Relaxed structures: Ga7P6Sb

One point defect at a time was put into Ga7P6Sb: Ga-on-P antisite (site 2 of 6); Ga vacancy (site 4 of 7); Sb-on-Ga antisite (site 4 of 7). The perfect cell has 42 atoms. Its lattice was held, and the atoms relaxed.

A neutral Ga-on-P antisite (site 2 of 6) in Ga7P6Sb (R3m), 42-atom cell, spin-polarized, relaxed in r2SCAN:
42
Lattice="0 -6.7917 0 -5.8818 -3.3959 0 1.9606 -1.132 -22.4678" pbc="T T T"
Sb -3.922 -6.816 -21.59
Sb 0.021 -6.779 -21.59
Sb -1.981 -3.384 -21.59
Ga -3.922 -6.797 -18.956
Ga 0.004 -6.788 -18.956
Ga -1.965 -3.393 -18.956
P -3.921 -9.056 -18.207
P -1.962 -5.66 -18.223
P 0 -2.263 -18.223
Ga -1.962 -5.661 -15.858
Ga 0 -2.262 -15.858
Ga -3.919 -9.057 -15.847
P -1.959 -7.923 -15.114
P -3.921 -4.53 -15.114
P -0.001 -4.527 -15.126
Ga -0.001 -4.527 -12.766
Ga -1.96 -7.923 -12.749
Ga -3.921 -4.529 -12.749
P -3.927 -6.796 -12.019
P 0.001 -6.785 -12.019
P -1.956 -3.399 -12.02
Ga -3.931 -6.799 -9.654
Ga 0.001 -6.78 -9.654
Ga -1.949 -3.402 -9.654
P -3.902 -9.066 -8.914
P -1.977 -5.67 -8.914
P 0.001 -2.244 -8.914
Ga -3.898 -9.069 -6.552
Ga -1.985 -5.673 -6.552
Ga 0 -2.236 -6.552
P -1.96 -7.923 -5.767
P -3.921 -4.528 -5.767
Ga 0.001 -4.528 -5.727
Ga -1.961 -7.923 -3.397
Ga -3.922 -4.528 -3.397
Ga -0.001 -4.527 -3.358
P -3.909 -6.784 -2.595
P -0.001 -6.806 -2.595
P -1.974 -3.388 -2.595
Ga -3.894 -6.776 -0.294
Ga -1.989 -3.38 -0.294
Ga 0 -0.031 -0.294

A neutral Ga-on-P antisite (site 2 of 6) in Ga7P6Sb (R3m), 42-atom cell, spin-polarized, relaxed in PBEsol:
42
Lattice="0 -6.7746 0 -5.867 -3.3873 0 1.9557 -1.1291 -22.4074" pbc="T T T"
Sb -3.912 -6.805 -21.524
Sb 0.026 -6.759 -21.524
Sb -1.981 -3.373 -21.524
Ga -3.912 -6.781 -18.899
Ga 0.005 -6.77 -18.899
Ga -1.961 -3.384 -18.899
P -3.911 -9.033 -18.152
P -1.957 -5.646 -18.172
P -0.001 -2.257 -18.172
Ga -3.909 -9.034 -15.798
Ga -1.957 -5.647 -15.811
Ga 0.001 -2.256 -15.811
P -1.953 -7.903 -15.07
P -3.911 -4.519 -15.07
P -0.001 -4.516 -15.085
Ga -1.954 -7.903 -12.711
Ga -3.911 -4.518 -12.711
Ga -0.001 -4.516 -12.731
P -3.918 -6.779 -11.986
P 0.001 -6.767 -11.986
P -1.95 -3.39 -11.986
Ga -3.922 -6.783 -9.627
Ga 0.002 -6.761 -9.627
Ga -1.943 -3.395 -9.627
P -3.892 -9.044 -8.89
P -1.973 -5.657 -8.891
P 0.001 -2.238 -8.891
Ga -3.886 -9.047 -6.534
Ga -1.981 -5.66 -6.534
Ga 0 -2.229 -6.534
P -1.955 -7.903 -5.758
P -3.911 -4.517 -5.758
Ga 0 -4.517 -5.721
Ga -1.956 -7.903 -3.395
Ga -3.912 -4.516 -3.395
Ga -0.001 -4.516 -3.353
P -3.9 -6.767 -2.598
P -0.001 -6.788 -2.598
P -1.969 -3.38 -2.599
Ga -3.879 -6.756 -0.3
Ga -1.989 -3.368 -0.301
Ga 0 -0.038 -0.3

A neutral Ga vacancy (site 4 of 7) in Ga7P6Sb (R3m), 42-atom cell, spin-polarized, relaxed in r2SCAN:
41
Lattice="0 -6.7917 0 -5.8818 -3.3959 0 1.9606 -1.132 -22.4678" pbc="T T T"
Sb -3.922 -6.792 -21.62
Sb 0 -6.791 -21.62
Sb -1.96 -3.396 -21.616
Ga -3.921 -6.792 -18.949
Ga 0 -6.791 -18.949
Ga -1.961 -3.396 -18.945
P -3.923 -9.055 -18.201
P -1.961 -5.661 -18.201
P 0.001 -2.263 -18.201
Ga -3.922 -9.055 -15.804
Ga -1.961 -5.661 -15.805
Ga 0.001 -2.263 -15.805
P -1.961 -7.929 -15.062
P -3.917 -4.525 -15.062
P -0.005 -4.525 -15.062
Ga -1.961 -7.931 -12.658
Ga -3.916 -4.524 -12.658
Ga -0.007 -4.524 -12.657
P -3.922 -6.791 -11.953
P -0.001 -6.791 -11.953
P -1.962 -3.395 -11.929
Ga -3.921 -6.791 -9.568
Ga 0 -6.792 -9.568
P -3.849 -9.097 -8.947
P -1.96 -5.576 -8.947
P -0.072 -2.307 -8.947
Ga -3.908 -9.063 -6.614
Ga -1.96 -5.647 -6.615
Ga -0.011 -2.271 -6.615
P -1.96 -7.921 -5.802
P -3.923 -4.53 -5.802
P 0.003 -4.53 -5.802
Ga -1.96 -7.922 -3.462
Ga -3.922 -4.529 -3.462
Ga 0.002 -4.529 -3.462
P -3.921 -6.792 -2.663
P 0.001 -6.792 -2.663
P -1.96 -3.396 -2.666
Ga -3.921 -6.793 -0.342
Ga 0.001 -6.791 -0.342
Ga -1.961 -3.396 -0.345

A neutral Ga vacancy (site 4 of 7) in Ga7P6Sb (R3m), 42-atom cell, spin-polarized, relaxed in PBEsol (doubtful):
41
Lattice="0 -6.7746 0 -5.867 -3.3873 0 1.9557 -1.1291 -22.4074" pbc="T T T"
Sb -3.914 -6.776 -21.557
Sb 0 -6.772 -21.557
Sb -1.953 -3.389 -21.549
Ga -3.912 -6.775 -18.887
Ga 0 -6.774 -18.887
Ga -1.956 -3.387 -18.879
P -3.914 -9.031 -18.138
P -1.956 -5.648 -18.139
P 0.002 -2.257 -18.139
Ga -3.912 -9.032 -15.741
Ga -1.955 -5.649 -15.741
Ga 0.003 -2.257 -15.741
P -1.954 -7.914 -15
P -3.901 -4.512 -15
P -0.008 -4.512 -15.002
Ga -1.953 -7.97 -12.596
Ga -3.853 -4.486 -12.596
Ga -0.054 -4.485 -12.597
P -3.91 -6.776 -11.939
P 0.002 -6.775 -11.939
P -1.953 -3.389 -11.695
Ga -3.912 -6.777 -9.567
Ga 0.001 -6.773 -9.567
P -3.788 -9.104 -8.958
P -1.957 -5.507 -8.961
P -0.12 -2.326 -8.961
Ga -3.899 -9.04 -6.623
Ga -1.957 -5.628 -6.625
Ga -0.016 -2.266 -6.625
P -1.957 -7.898 -5.814
P -3.917 -4.518 -5.814
P 0.002 -4.517 -5.813
Ga -1.957 -7.898 -3.471
Ga -3.917 -4.518 -3.471
Ga 0.002 -4.518 -3.471
P -3.913 -6.775 -2.672
P -0.001 -6.773 -2.672
P -1.958 -3.386 -2.683
Ga -1.958 -3.386 -0.36
Ga -3.912 -6.776 -0.35
Ga 0.001 -6.774 -0.35

A neutral Sb-on-Ga antisite (site 4 of 7) in Ga7P6Sb (R3m), 42-atom cell, relaxed in r2SCAN:
42
Lattice="0 -6.7917 0 -5.8818 -3.3959 0 1.9606 -1.132 -22.4678" pbc="T T T"
Sb -3.917 -6.789 -21.64
Sb 0 -6.797 -21.64
Sb -1.966 -3.393 -21.645
Ga -3.918 -6.791 -19.018
Ga 0.001 -6.795 -19.018
Ga -1.962 -3.395 -19.024
P -3.919 -9.057 -18.265
P -1.958 -5.657 -18.266
P -0.001 -2.267 -18.266
Ga -3.919 -9.057 -15.909
Ga -1.96 -5.657 -15.909
Ga -0.002 -2.266 -15.909
P -1.961 -7.918 -15.155
P -3.926 -4.53 -15.155
P 0.005 -4.531 -15.154
Ga -1.96 -7.902 -12.801
Ga -3.94 -4.539 -12.801
Ga 0.02 -4.54 -12.801
P -1.96 -3.396 -12.135
P -3.921 -6.792 -12.02
P 0.001 -6.792 -12.02
Ga -3.922 -6.791 -9.665
Ga -0.001 -6.791 -9.665
Sb -1.962 -3.395 -9.505
P -4.192 -8.9 -8.796
P -1.961 -5.969 -8.798
P 0.268 -2.109 -8.798
Ga -3.959 -9.034 -6.462
Ga -1.961 -5.703 -6.463
Ga 0.038 -2.242 -6.463
P -1.961 -7.952 -5.712
P -3.896 -4.513 -5.712
P -0.025 -4.513 -5.712
Ga -1.961 -7.938 -3.353
Ga -3.909 -4.52 -3.353
Ga -0.013 -4.52 -3.353
P -3.922 -6.791 -2.613
P -0.001 -6.792 -2.613
P -1.961 -3.396 -2.576
Ga -3.921 -6.79 -0.28
Ga -0.001 -6.792 -0.28
Ga -1.96 -3.396 -0.251

A neutral Sb-on-Ga antisite (site 4 of 7) in Ga7P6Sb (R3m), 42-atom cell, relaxed in PBEsol:
42
Lattice="0 -6.7746 0 -5.867 -3.3873 0 1.9557 -1.1291 -22.4074" pbc="T T T"
Sb -3.904 -6.77 -21.564
Sb -0.001 -6.783 -21.564
Sb -1.965 -3.382 -21.572
Ga -1.957 -3.387 -18.953
Ga -3.907 -6.774 -18.943
Ga 0.002 -6.778 -18.943
P -3.908 -9.035 -18.212
P -1.952 -5.642 -18.213
P -0.001 -2.263 -18.213
Ga -3.908 -9.035 -15.86
Ga -1.955 -5.641 -15.86
Ga -0.004 -2.261 -15.86
P -1.956 -7.896 -15.119
P -3.918 -4.52 -15.119
P 0.007 -4.521 -15.118
Ga -1.954 -7.879 -12.771
Ga -3.932 -4.53 -12.771
Ga 0.024 -4.53 -12.77
P -1.953 -3.389 -12.14
P -3.91 -6.775 -11.992
P 0.002 -6.776 -11.992
Ga -3.912 -6.774 -9.646
Ga -0.001 -6.774 -9.646
Sb -1.958 -3.386 -9.513
P -4.166 -8.886 -8.769
P -1.956 -5.936 -8.772
P 0.251 -2.113 -8.772
Ga -3.944 -9.014 -6.441
Ga -1.956 -5.683 -6.443
Ga 0.032 -2.24 -6.443
P -1.956 -7.929 -5.699
P -3.889 -4.503 -5.699
P -0.023 -4.503 -5.698
Ga -1.957 -7.919 -3.346
Ga -3.899 -4.508 -3.346
Ga -0.014 -4.508 -3.346
P -3.912 -6.774 -2.614
P -0.001 -6.774 -2.614
P -1.956 -3.387 -2.57
Ga -3.912 -6.772 -0.289
Ga -0.003 -6.775 -0.289
Ga -1.956 -3.387 -0.251
